Relaxed structures: NbOBrI

Sheets with different numbers of (100) layers were taken from layered NbOBrI, stacked as in the bulk. Indices refer to the conventional cell of the ordered crystal (C2). Each sheet stands free in vacuum, and its atoms and in-plane lattice relaxed.

A sheet of NbOBrI (C2), 1 layer, relaxed in PBE+D3(BJ) (VASP):
8
Lattice="3.8868 0 0 0 7.1741 0 0 0 17.5734" pbc="T T F"
I 3.882 0 6.489
Br 0.024 3.587 7.027
O 1.926 1.593 8.787
Nb 3.765 1.558 8.787
O 1.926 5.581 8.787
Nb 3.765 5.616 8.787
Br 0.024 3.587 10.547
I 3.882 0 11.084

A sheet of NbOBrI (C2), 2 layers, relaxed in PBE+D3(BJ) (VASP):
16
Lattice="3.885 0 0 0 7.1804 0 0 0 24.7548" pbc="T T F"
I 3.878 0.006 6.472
Br 0.024 3.588 7.01
O 1.925 1.599 8.78
Nb 3.766 1.558 8.773
O 1.924 5.584 8.767
Nb 3.764 5.622 8.764
Br 0.02 3.596 10.528
I 0 7.168 11.059
I 1.942 2.287 13.696
Br 1.963 5.859 14.227
Nb 1.824 0.717 15.982
O 3.868 0.676 15.975
Nb 1.821 3.833 15.991
O 3.866 3.871 15.988
Br 1.967 5.867 17.745
I 1.936 2.269 18.283
